Monoclinic Be2HgZnSe4 from first principles

The starting structure is that of BeZnS2 (R3m), with half of the Zn replaced by Hg and S replaced by Se in one ordered arrangement.

We optimised the atoms and lattice with plane-wave r2SCAN in our DFT code, keeping the symmetry. For comparison we relaxed it with PBEsol (our DFT code), the machine-learned potential PET-OMat-S and r2SCAN+D3(BJ) (our DFT code).

Computing times, on virtual CPUs of a shared AMD EPYC server
Method | k-points | One run
r2SCAN (our DFT code) | 6×6×4 | 93 s on 1 CPU
r2SCAN (VASP) | 6×6×4 | not given
PBEsol (our DFT code) | 6×6×4 | 56 s on 1 CPU
r2SCAN-L (VASP) | 6×6×4 | not given
r2SCAN+D3(BJ) (our DFT code) | 6×6×4 | 52 s on 1 CPU
HSE06 (our DFT code) | 3×3×2 | 60 s on 1 CPU
PET-OMat-S | n/a | under 1 s on 1 CPU
One run is the wall time to compute the 8-atom cell from scratch, at fixed geometry with those k-points, plus any analysis of its bands, orbitals and charges, which differs between methods. Semilocal runs correct the energies, forces and stresses of HSE06 (our DFT code) for a coarse k-mesh, and a single run's time leaves them out.

Property | Method and value
Formation energy (eV/atom) | r2SCAN gives −0.656, PBEsol gives −0.536, PET-OMat-S gives −0.536, r2SCAN+D3(BJ) gives −0.643
Mean static permittivity | r2SCAN+D3(BJ) gives 11.2
Bulk modulus (GPa) | PBEsol gives 65, PET-OMat-S gives 57
Mean electronic permittivity | r2SCAN+D3(BJ) gives 6.85
Shear modulus (GPa) | PBEsol gives 30, PET-OMat-S gives 28

At 0 K, PBEsol finds no imaginary vibration at the zone centre.

{"space_group": "Cm (No. 8)", "abc_angstrom": [13.15, 3.893, 6.785], "angles": [90, 99.74, 90], "sites": [["Be", "2a", 0.7473, 0, 0.2428], ["Be", "2a", 0.2534, 0, 0.756], ["Zn", "2a", 0.0004, 0, 0.0003], ["Se", "2a", 0.19, 0, 0.0625], ["Se", "2a", 0.9164, 0, 0.2879], ["Se", "2a", 0.7089, 0, 0.5697], ["Se", "2a", 0.424, 0, 0.8252], ["Hg", "2a", 0.5096, 0, 0.5055]]}

Be has 4 Se at 2.19 to 2.37 Å; Zn has 4 Se at 2.40 to 2.46 Å; Hg has 4 Se at 2.58 to 2.62 Å.